Relaxed structures: AgCu9

One point defect at a time was put into AgCu9: Cu vacancy (site 3 of 5); Ag vacancy; C interstitial. The perfect cell has 50 atoms. Its lattice was held, and the atoms relaxed.

A neutral Cu vacancy (site 3 of 5) in AgCu9 (Cmmm), 50-atom cell, relaxed in r2SCAN:
49
Lattice="-3.6534 0 -7.3047 7.3068 0 -3.6523 1.8267 -9.0326 3.6523" pbc="T T T"
Cu 3.633 -0.006 -10.934
Cu 3.665 -1.919 -9.126
Ag 1.82 -0.068 -9.061
Cu 3.645 -7.138 -7.291
Cu 1.827 -5.382 -7.305
Cu 5.469 -5.38 -7.305
Cu 0.027 -3.62 -7.302
Cu 3.626 -3.62 -7.307
Cu 5.47 -1.918 -7.305
Cu 1.833 -7.134 -5.478
Cu 5.461 -7.119 -5.475
Cu 0.014 -5.381 -5.49
Cu 3.643 -5.371 -5.484
Cu -1.827 -3.652 -5.479
Cu 1.83 -3.613 -5.507
Cu 5.478 -3.646 -5.485
Cu -0.012 -1.919 -5.484
Cu 3.671 -1.918 -5.481
Ag 1.834 -0.068 -5.549
Ag 5.497 -0.002 -5.484
Cu 1.792 -9.015 -3.651
Cu 5.515 -9.015 -3.654
Cu -0.012 -7.101 -3.652
Cu 3.653 -7.12 -3.652
Cu 1.833 -5.377 -3.656
Cu 0.006 -3.649 -3.661
Cu 3.653 -3.638 -3.652
Cu 1.82 -1.916 -3.67
Cu 0.02 -0.006 -3.676
Cu 3.653 -0.018 -3.652
Cu 5.474 -5.377 -3.648
Cu 7.301 -3.649 -3.643
Cu 5.486 -1.916 -3.634
Ag 0 -9.024 -1.826
Cu 1.846 -7.119 -1.83
Cu 5.474 -7.134 -1.826
Cu 0 -5.382 -1.826
Cu 3.664 -5.371 -1.82
Cu 7.293 -5.381 -1.815
Cu 1.828 -3.646 -1.82
Cu 5.476 -3.613 -1.798
Cu 0 -1.925 -1.826
Cu 3.636 -1.918 -1.823
Ag 1.81 -0.002 -1.821
Cu 0.012 -7.101 0
Cu 3.662 -7.138 -0.014
Cu 1.837 -5.38 0.001
Cu 1.837 -1.918 0.001
Cu 1.827 -7.11 1.826

A neutral Cu vacancy (site 3 of 5) in AgCu9 (Cmmm), 50-atom cell, relaxed in PBEsol:
49
Lattice="-3.6355 0 -7.2694 7.271 0 -3.6347 1.8177 -8.9963 3.6347" pbc="T T T"
Cu 3.616 -0.006 -10.882
Cu 3.644 -1.904 -9.079
Ag 1.811 -0.064 -9.019
Cu 3.628 -7.116 -7.255
Cu 1.818 -5.362 -7.269
Cu 5.443 -5.36 -7.27
Cu 0.027 -3.604 -7.267
Cu 3.609 -3.604 -7.272
Cu 5.446 -1.904 -7.271
Cu 1.824 -7.112 -5.451
Cu 0.013 -5.362 -5.463
Cu 3.625 -5.353 -5.458
Cu -1.818 -3.634 -5.452
Cu 1.821 -3.595 -5.481
Cu 5.451 -3.628 -5.458
Cu -0.009 -1.904 -5.46
Cu 3.651 -1.903 -5.459
Ag 1.824 -0.064 -5.52
Ag 5.469 -0.002 -5.457
Cu 5.435 -7.097 -5.448
Cu 1.813 -1.901 -3.652
Cu 0.02 -0.006 -3.657
Cu 1.786 -8.985 -3.633
Cu 5.485 -8.985 -3.636
Cu -0.011 -7.08 -3.634
Cu 3.635 -7.098 -3.635
Cu 1.824 -5.356 -3.639
Cu 5.447 -5.356 -3.63
Cu 0.007 -3.632 -3.644
Cu 3.635 -3.621 -3.635
Cu 7.264 -3.632 -3.625
Cu 5.458 -1.901 -3.618
Cu 3.635 -0.017 -3.635
Ag 0 -8.988 -1.817
Cu 1.836 -7.097 -1.822
Cu 5.447 -7.112 -1.818
Cu 0 -5.363 -1.817
Cu 3.646 -5.353 -1.812
Cu 7.258 -5.362 -1.807
Cu 1.82 -3.628 -1.811
Cu 5.45 -3.595 -1.788
Cu 0 -1.91 -1.817
Cu 3.62 -1.903 -1.811
Ag 1.802 -0.002 -1.812
Cu 0.011 -7.08 -0.001
Cu 3.643 -7.116 -0.014
Cu 1.828 -5.36 0.001
Cu 1.825 -1.904 0.002
Cu 1.818 -7.088 1.817

A neutral Ag vacancy in AgCu9 (Cmmm), 50-atom cell, relaxed in r2SCAN:
{"group": "C2/m", "cell": {"a": 8.167, "b": 18.065, "c": 8.169, "beta": 90.01}, "sites": [["Ag", "4i", 0.095, 0.5, 0.3043], ["Ag", "4i", 0.1952, 0, 0.0944], ["Cu", "2b", 0, 0.5, 0], ["Cu", "4g", 0, 0.1065, 0], ["Cu", "4g", 0, 0.2989, 0], ["Cu", "4h", 0, 0.2021, 0.5], ["Cu", "4h", 0, 0.394, 0.5], ["Cu", "4i", 0.0971, 0, 0.7803], ["Cu", "4i", 0.2195, 0.5, 0.5976], ["Cu", "8j", 0.0956, 0.104, 0.3034], ["Cu", "8j", 0.0992, 0.2989, 0.3006], ["Cu", "8j", 0.1007, 0.2019, 0.7985], ["Cu", "8j", 0.1043, 0.395, 0.8003], ["Cu", "8j", 0.196, 0.1038, 0.5958], ["Cu", "8j", 0.1991, 0.2018, 0.0998], ["Cu", "8j", 0.2003, 0.3949, 0.104], ["Cu", "8j", 0.2019, 0.2988, 0.6001]]}

A neutral Ag vacancy in AgCu9 (Cmmm), 50-atom cell, relaxed in PBEsol:
{"group": "C2/m", "cell": {"a": 8.128, "b": 17.993, "c": 8.129, "beta": 90.01}, "sites": [["Ag", "4i", 0.0953, 0.5, 0.3041], ["Ag", "4i", 0.1955, 0, 0.0948], ["Cu", "2b", 0, 0.5, 0], ["Cu", "4g", 0, 0.106, 0], ["Cu", "4g", 0, 0.299, 0], ["Cu", "4h", 0, 0.202, 0.5], ["Cu", "4h", 0, 0.3945, 0.5], ["Cu", "4i", 0.0972, 0, 0.7814], ["Cu", "4i", 0.2184, 0.5, 0.5977], ["Cu", "8j", 0.0958, 0.1037, 0.3034], ["Cu", "8j", 0.0993, 0.299, 0.3006], ["Cu", "8j", 0.1006, 0.2018, 0.7985], ["Cu", "8j", 0.1041, 0.3953, 0.8002], ["Cu", "8j", 0.1961, 0.1035, 0.5959], ["Cu", "8j", 0.1991, 0.2016, 0.0998], ["Cu", "8j", 0.2003, 0.3952, 0.1039], ["Cu", "8j", 0.2018, 0.2989, 0.6001]]}

A neutral C interstitial in AgCu9 (Cmmm), 50-atom cell, relaxed in r2SCAN:
51
Lattice="-3.6534 0 -7.3047 7.3068 0 -3.6523 1.8267 -9.0326 3.6523" pbc="T T T"
Cu 3.671 -1.885 -9.1
Cu 3.673 -7.061 -7.303
Cu 1.827 -5.372 -7.305
Cu 3.661 -3.644 -7.322
Cu 1.827 -1.895 -7.305
Cu 3.662 -1.901 -5.582
Ag 3.659 -8.98 -5.462
Cu 1.821 -7.055 -5.458
Cu 5.484 -7.078 -5.484
Cu -0.011 -5.363 -5.47
Cu 3.659 -5.356 -5.479
Cu -1.827 -3.632 -5.479
Cu 1.808 -3.648 -5.502
Cu 5.502 -3.632 -5.5
Cu -0.018 -1.885 -5.51
Cu 5.485 -8.981 -3.662
Cu 3.653 -7.063 -3.652
Cu -1.822 -5.357 -3.654
Cu 5.489 -5.349 -3.661
Cu 3.653 -3.661 -3.652
Cu -0.016 -3.631 -3.664
Cu -1.804 -1.884 -3.674
Cu 1.727 -1.896 -3.673
C 3.653 -1.695 -3.652
Cu -1.819 -8.992 -3.645
Cu 1.822 -8.981 -3.643
Cu 0.003 -7.083 -3.648
Cu 1.818 -5.349 -3.644
Cu 5.579 -1.896 -3.632
Ag 0 -8.987 -1.826
Ag 3.648 -8.98 -1.842
Ag 7.317 -8.992 -1.833
Cu 1.823 -7.078 -1.821
Cu 5.486 -7.055 -1.847
Cu 0 -5.36 -1.826
Cu 3.648 -5.356 -1.826
Cu 7.317 -5.363 -1.834
Cu 1.805 -3.632 -1.805
Cu 5.499 -3.648 -1.802
Cu 0 -1.894 -1.826
Cu 3.645 -1.901 -1.722
Cu 1.819 -8.992 -0.008
Cu 5.48 -8.798 0
Cu -0.003 -7.083 -0.004
Cu 3.633 -7.061 -0.002
Cu 1.822 -5.357 0.002
Cu 0.016 -3.631 0.011
Cu 3.646 -3.644 0.018
Cu 1.804 -1.884 0.022
Ag 3.643 -8.992 1.833
Cu 1.827 -7.084 1.826

A neutral C interstitial in AgCu9 (Cmmm), 50-atom cell, relaxed in PBEsol:
51
Lattice="-3.6355 0 -7.2694 7.271 0 -3.6347 1.8177 -8.9963 3.6347" pbc="T T T"
Cu 3.652 -1.871 -9.057
Cu 3.655 -7.04 -7.269
Cu 1.818 -5.349 -7.269
Cu 3.643 -3.627 -7.287
Cu 1.818 -1.88 -7.269
Cu 3.643 -1.884 -5.554
Cu 5.457 -7.056 -5.457
Cu 3.641 -5.338 -5.453
Cu -1.818 -3.614 -5.452
Cu 1.8 -3.628 -5.473
Cu 5.473 -3.613 -5.472
Cu -0.017 -1.871 -5.482
Ag 3.639 -8.946 -5.439
Cu 1.813 -7.034 -5.432
Cu -0.01 -5.343 -5.444
Cu -1.795 -1.87 -3.656
Cu 1.72 -1.88 -3.653
Cu -1.809 -8.954 -3.629
Cu 1.814 -8.944 -3.624
Cu 5.457 -8.944 -3.645
Cu 0.002 -7.061 -3.631
Cu 3.635 -7.044 -3.635
Cu -1.814 -5.337 -3.636
Cu 1.81 -5.331 -3.626
Cu 5.461 -5.331 -3.643
Cu -0.016 -3.614 -3.645
Cu 3.635 -3.645 -3.635
Cu 5.551 -1.88 -3.616
C 3.635 -1.696 -3.635
Ag 0 -8.952 -1.817
Ag 7.279 -8.957 -1.823
Ag 3.632 -8.946 -1.831
Cu 1.814 -7.056 -1.812
Cu 5.458 -7.034 -1.838
Cu 0 -5.341 -1.817
Cu 3.63 -5.338 -1.816
Cu 7.281 -5.343 -1.826
Cu 1.798 -3.613 -1.798
Cu 5.471 -3.628 -1.796
Cu 0 -1.879 -1.817
Cu 3.628 -1.884 -1.716
Cu 1.809 -8.954 -0.006
Cu 5.453 -8.773 0
Cu -0.002 -7.061 -0.004
Cu 3.616 -7.04 -0.001
Cu 1.814 -5.337 0.002
Cu 0.016 -3.614 0.01
Cu 3.628 -3.627 0.018
Cu 1.795 -1.87 0.021
Ag 3.627 -8.957 1.823
Cu 1.818 -7.062 1.817
